Relaxed structures: In3Al2NP4

Films of In3Al2NP4 with (010) faces were cut to different thicknesses. Each has the bulk's composition, and bare surfaces. Indices refer to the conventional cell of the ordered crystal (Cm). The in-plane lattice was held at the bulk's, and all atoms relaxed.

In3Al2NP4 (Cm), relaxed in r2SCAN+rVV10:
{"group": "Cm", "cell": {"a": 12.951, "b": 3.917, "c": 9.469, "beta": 119.34}, "sites": [["Al", "2a", 0.0976, 0.5, 0.4137], ["Al", "2a", 0.2022, 0, 0.8313], ["In", "2a", 0.025, 0, 0.0093], ["In", "2a", 0.2827, 0.5, 0.1556], ["In", "2a", 0.3952, 0, 0.5922], ["N", "2a", 0.2008, 0, 0.0279], ["P", "2a", 0.0055, 0, 0.2652], ["P", "2a", 0.1136, 0.5, 0.6739], ["P", "2a", 0.2808, 0.5, 0.4221], ["P", "2a", 0.3964, 0, 0.8589]]}

The (010) surface of In3Al2NP4 (Cm), 3.9 Å film, relaxed in HSE06:
20
Lattice="11.7338 0.002 0 -2.5362 9.1394 0 0 0 14.958" pbc="T T F"
P 8.056 1.393 5.931
P 9.494 4.947 6.068
P 3.726 6.637 6.238
P -0.722 8.873 6.325
In 5.647 8.158 6.726
Al 9.544 2.832 7.009
In -0.633 6.514 7.171
Al 7.744 5.743 7.347
N 7.476 7.511 7.412
N 2.877 2.941 7.546
In 4.22 4.525 7.495
In 8.819 9.095 7.463
Al 3.145 1.172 7.611
In 6.502 1.946 7.787
Al 2.409 7.4 7.949
In 1.048 3.587 8.232
P 6.413 4.304 8.633
P 10.861 2.068 8.72
P 4.895 0.376 8.89
P 0.921 5.962 9.027

The (010) surface of In3Al2NP4 (Cm), 3.9 Å film, relaxed in PBEsol:
20
Lattice="11.6999 0.0001 0 -2.5304 9.1243 0 0 0 14.958" pbc="T T F"
P 8.042 1.388 5.916
P 9.475 4.934 6.062
P 3.72 6.62 6.208
P -0.718 8.849 6.309
In 5.617 8.151 6.752
Al 9.506 2.826 7.039
In -0.643 6.505 7.201
Al 7.722 5.724 7.349
N 7.451 7.501 7.439
N 2.866 2.939 7.519
In 4.211 4.529 7.501
In 8.796 9.091 7.457
Al 3.138 1.162 7.609
In 6.472 1.943 7.757
Al 2.391 7.388 7.919
In 1.033 3.589 8.206
P 6.397 4.287 8.649
P 10.835 2.058 8.75
P 4.891 0.372 8.896
P 0.927 5.95 9.042

The (010) surface of In3Al2NP4 (Cm), 3.9 Å film, relaxed in r2SCAN:
20
Lattice="11.7499 0.0067 0 -2.5361 9.1441 0 0 0 14.958" pbc="T T F"
P 8.077 1.397 5.932
P 9.508 4.951 6.081
P 3.735 6.647 6.23
P -0.726 8.879 6.321
In 5.655 8.167 6.738
Al 9.561 2.834 7.013
In -0.634 6.521 7.177
Al 7.757 5.745 7.359
N 7.489 7.515 7.432
N 2.882 2.94 7.526
In 4.227 4.533 7.491
In 8.834 9.108 7.467
Al 3.15 1.17 7.599
In 6.509 1.953 7.781
Al 2.419 7.402 7.945
In 1.048 3.592 8.22
P 6.417 4.31 8.637
P 10.878 2.078 8.728
P 4.901 0.376 8.877
P 0.934 5.966 9.026

The (010) surface of In3Al2NP4 (Cm), 3.9 Å film, relaxed in r2SCAN+rVV10:
20
Lattice="11.7155 0.0051 0 -2.5299 9.1234 0 0 0 14.958" pbc="T T F"
P 8.049 1.393 5.924
P 9.481 4.939 6.072
P 3.717 6.63 6.226
P -0.72 8.858 6.312
In 5.634 8.148 6.742
Al 9.532 2.825 7.01
In -0.632 6.506 7.178
Al 7.736 5.729 7.36
N 7.466 7.498 7.436
N 2.874 2.934 7.522
In 4.217 4.525 7.493
In 8.81 9.089 7.465
Al 3.143 1.165 7.598
In 6.491 1.947 7.78
Al 2.409 7.385 7.948
In 1.041 3.584 8.216
P 6.403 4.299 8.646
P 10.84 2.071 8.732
P 4.888 0.375 8.886
P 0.926 5.952 9.034

The (010) surface of In3Al2NP4 (Cm), 5.9 Å film, relaxed in HSE06:
30
Lattice="11.7338 0.002 0 -2.5362 9.1394 0 0 0 16.9161" pbc="T T F"
P 8.005 1.299 6.156
P -1.262 8.925 6.187
P 8.961 5.137 6.332
P 3.912 6.85 6.293
In -0.75 6.548 6.704
N 2.844 2.928 6.778
Al 9.481 2.933 6.826
In 4.266 4.425 6.765
In 6.046 8.089 6.837
Al 3.039 1.158 6.88
P 4.649 0.363 8.458
In 6.832 1.703 8.458
P 11.041 2.3 8.458
In 1.568 3.45 8.458
P 6.154 4.146 8.458
Al 7.963 5.732 8.458
P 0.984 5.909 8.458
Al 2.92 7.253 8.458
N 7.433 7.564 8.458
In 9.168 8.974 8.458
Al 3.039 1.158 10.036
N 2.844 2.928 10.138
Al 9.481 2.933 10.091
In 6.046 8.089 10.079
In 4.266 4.425 10.151
In -0.75 6.548 10.213
P 8.961 5.137 10.584
P 3.912 6.85 10.623
P -1.262 8.925 10.729
P 8.005 1.299 10.76

The (010) surface of In3Al2NP4 (Cm), 5.9 Å film, relaxed in PBEsol:
30
Lattice="11.6999 0.0001 0 -2.5304 9.1243 0 0 0 16.9161" pbc="T T F"
P 7.965 1.291 6.143
P -1.277 8.914 6.178
P 8.918 5.136 6.317
P 3.9 6.84 6.28
In -0.757 6.54 6.721
N 2.82 2.927 6.757
Al 9.437 2.931 6.837
In 4.256 4.42 6.783
In 6.034 8.077 6.843
Al 3.026 1.148 6.892
P 4.65 0.352 8.458
In 6.836 1.682 8.458
P 11.01 2.289 8.458
In 1.561 3.446 8.458
P 6.161 4.13 8.458
Al 7.964 5.719 8.458
P 0.993 5.904 8.458
Al 2.945 7.231 8.458
N 7.425 7.551 8.458
In 9.156 8.954 8.458
Al 3.026 1.148 10.024
Al 9.437 2.931 10.079
In 4.256 4.42 10.133
In 6.034 8.077 10.073
N 2.82 2.927 10.159
In -0.757 6.54 10.195
P 8.918 5.136 10.599
P 3.9 6.84 10.636
P -1.277 8.914 10.738
P 7.965 1.291 10.773

The (010) surface of In3Al2NP4 (Cm), 5.9 Å film, relaxed in r2SCAN:
30
Lattice="11.7499 0.0067 0 -2.5361 9.1441 0 0 0 16.9161" pbc="T T F"
P 8.018 1.306 6.152
P -1.258 8.935 6.182
P 8.974 5.142 6.331
P 3.916 6.859 6.291
In -0.752 6.553 6.699
N 2.843 2.928 6.769
Al 9.497 2.938 6.818
In 4.272 4.43 6.762
In 6.061 8.095 6.831
Al 3.045 1.156 6.875
P 4.654 0.364 8.458
In 6.844 1.703 8.458
P 11.053 2.31 8.458
In 1.568 3.456 8.458
P 6.167 4.151 8.458
Al 7.979 5.733 8.458
P 0.989 5.916 8.458
Al 2.927 7.258 8.458
N 7.454 7.565 8.458
In 9.187 8.985 8.458
Al 3.045 1.156 10.041
N 2.843 2.928 10.147
Al 9.497 2.938 10.098
In 6.061 8.095 10.085
In 4.272 4.43 10.154
In -0.752 6.553 10.218
P 8.974 5.142 10.585
P 3.916 6.859 10.625
P -1.258 8.935 10.734
P 8.018 1.306 10.764

The (010) surface of In3Al2NP4 (Cm), 5.9 Å film, relaxed in r2SCAN+rVV10:
30
Lattice="11.7155 0.0051 0 -2.5299 9.1234 0 0 0 16.9161" pbc="T T F"
P 7.989 1.299 6.15
P -1.264 8.915 6.18
P 8.942 5.133 6.328
P 3.904 6.844 6.29
In -0.749 6.539 6.702
N 2.831 2.923 6.769
Al 9.468 2.931 6.814
In 4.261 4.42 6.766
In 6.049 8.074 6.832
Al 3.036 1.151 6.873
P 4.641 0.362 8.458
In 6.83 1.693 8.458
P 11.017 2.303 8.458
In 1.562 3.447 8.458
P 6.152 4.139 8.458
Al 7.959 5.718 8.458
P 0.988 5.903 8.458
Al 2.925 7.241 8.458
N 7.435 7.547 8.458
In 9.163 8.963 8.458
Al 3.036 1.151 10.043
N 2.831 2.923 10.147
Al 9.468 2.931 10.102
In 6.049 8.074 10.084
In 4.261 4.42 10.15
In -0.749 6.539 10.214
P 8.942 5.133 10.588
P 3.904 6.844 10.627
P -1.264 8.915 10.736
P 7.989 1.299 10.766

The (010) surface of In3Al2NP4 (Cm), 7.8 Å film, relaxed in HSE06:
40
Lattice="11.7338 0.002 0 -2.5362 9.1394 0 0 0 18.8741" pbc="T T F"
P -1.244 8.889 6.109
P 8.094 1.326 6.151
P 3.861 6.902 6.206
P 8.952 5.093 6.34
In -0.786 6.523 6.77
Al 2.971 1.161 6.944
N 2.839 2.941 6.896
In 4.18 4.519 6.867
Al 9.514 2.943 6.989
In 5.946 8.108 6.952
In 6.714 1.79 8.251
Al 2.763 7.336 8.269
In 9.105 8.942 8.283
Al 7.909 5.728 8.386
P 4.567 0.443 8.492
In 1.598 3.435 8.531
P 6.051 4.209 8.51
P 0.943 5.88 8.46
N 7.389 7.546 8.453
P 11.076 2.273 8.586
P 3.941 6.842 10.288
In 6.196 8.006 10.343
P 8.078 1.311 10.415
N 2.79 2.976 10.421
P 9.166 5.014 10.382
P -1.084 8.778 10.365
Al 3.31 1.157 10.488
Al 9.898 2.767 10.605
In 4.506 4.371 10.592
In -0.421 6.359 10.623
In 1.348 3.538 11.923
Al 7.57 5.732 11.93
Al 2.379 7.511 11.885
N 7.438 7.511 11.979
In 8.779 9.089 12.007
In 6.349 1.954 12.104
P 4.353 0.522 12.534
P 10.996 2.333 12.668
P 0.959 5.894 12.723
P 5.891 4.32 12.765

The (010) surface of In3Al2NP4 (Cm), 7.8 Å film, relaxed in PBEsol:
40
Lattice="11.6999 0.0001 0 -2.5304 9.1243 0 0 0 18.8741" pbc="T T F"
P 8.064 1.321 6.141
P -1.258 8.873 6.102
P 3.85 6.893 6.189
P 8.908 5.088 6.33
In -0.798 6.514 6.798
N 2.816 2.94 6.873
In 4.166 4.519 6.891
Al 2.956 1.151 6.956
Al 9.474 2.942 7.01
In 5.924 8.098 6.969
In 6.707 1.782 8.249
Al 2.771 7.321 8.261
In 9.084 8.92 8.287
Al 7.899 5.714 8.392
P 4.565 0.439 8.496
In 1.592 3.43 8.53
P 6.046 4.199 8.518
P 0.946 5.87 8.466
N 7.371 7.533 8.466
P 11.048 2.259 8.593
P 3.933 6.822 10.281
In 6.177 7.992 10.344
P 8.061 1.308 10.408
N 2.787 2.971 10.408
P 9.15 5.001 10.378
P -1.069 8.761 10.356
Al 3.314 1.151 10.482
Al 9.886 2.759 10.613
In 4.5 4.358 10.588
In -0.408 6.344 10.625
In 1.339 3.536 11.905
Al 7.54 5.713 11.918
Al 2.359 7.504 11.864
N 7.401 7.503 12.001
In 8.751 9.081 11.983
In 6.317 1.952 12.076
P 4.323 0.525 12.544
P 10.965 2.33 12.685
P 0.949 5.884 12.733
P 5.857 4.311 12.772

The (010) surface of In3Al2NP4 (Cm), 7.8 Å film, relaxed in r2SCAN:
40
Lattice="11.7499 0.0067 0 -2.5361 9.1441 0 0 0 18.8741" pbc="T T F"
P 8.107 1.329 6.145
P -1.244 8.9 6.104
P 3.866 6.912 6.208
P 8.965 5.1 6.341
In -0.787 6.53 6.765
Al 2.977 1.162 6.934
N 2.835 2.943 6.88
In 4.185 4.524 6.863
In 5.964 8.112 6.946
Al 9.531 2.947 6.973
In 6.726 1.791 8.248
Al 2.77 7.343 8.273
In 9.124 8.952 8.284
Al 7.925 5.728 8.39
P 4.573 0.445 8.484
In 1.597 3.44 8.528
P 6.064 4.214 8.505
P 0.948 5.887 8.456
N 7.408 7.547 8.459
P 11.088 2.283 8.577
P 3.945 6.851 10.297
In 6.204 8.016 10.346
P 8.091 1.318 10.418
N 2.801 2.971 10.415
P 9.18 5.02 10.39
P -1.079 8.782 10.369
Al 3.318 1.152 10.484
Al 9.913 2.774 10.601
In 4.517 4.376 10.59
In -0.417 6.36 10.626
In 1.357 3.537 11.928
Al 7.584 5.738 11.94
Al 2.388 7.515 11.902
N 7.442 7.518 11.994
In 8.792 9.099 12.011
In 6.356 1.961 12.109
P 4.358 0.524 12.533
P 11.009 2.343 12.666
P 0.964 5.898 12.729
P 5.899 4.331 12.77

The (010) surface of In3Al2NP4 (Cm), 7.8 Å film, relaxed in r2SCAN+rVV10:
40
Lattice="11.7155 0.0051 0 -2.5299 9.1234 0 0 0 18.8741" pbc="T T F"
P 8.083 1.323 6.143
P -1.249 8.879 6.103
P 3.852 6.898 6.205
P 8.931 5.09 6.341
In -0.786 6.515 6.773
Al 2.967 1.157 6.931
N 2.824 2.937 6.877
In 4.174 4.515 6.867
Al 9.503 2.94 6.973
In 5.947 8.092 6.952
In 6.71 1.785 8.248
Al 2.764 7.326 8.271
In 9.097 8.929 8.286
Al 7.904 5.713 8.395
P 4.559 0.444 8.484
In 1.595 3.43 8.531
P 6.047 4.203 8.51
P 0.945 5.871 8.46
N 7.386 7.529 8.465
P 11.055 2.275 8.58
P 3.933 6.834 10.294
In 6.188 7.994 10.344
P 8.067 1.312 10.414
N 2.793 2.965 10.409
P 9.152 5.008 10.39
P -1.076 8.762 10.364
Al 3.311 1.149 10.48
Al 9.886 2.767 10.603
In 4.504 4.365 10.588
In -0.413 6.344 10.626
In 1.354 3.527 11.922
Al 7.56 5.721 11.943
Al 2.381 7.499 11.901
N 7.417 7.501 11.997
In 8.767 9.079 12.007
In 6.336 1.956 12.101
P 4.338 0.526 12.533
P 10.975 2.339 12.669
P 0.96 5.882 12.731
P 5.874 4.32 12.772
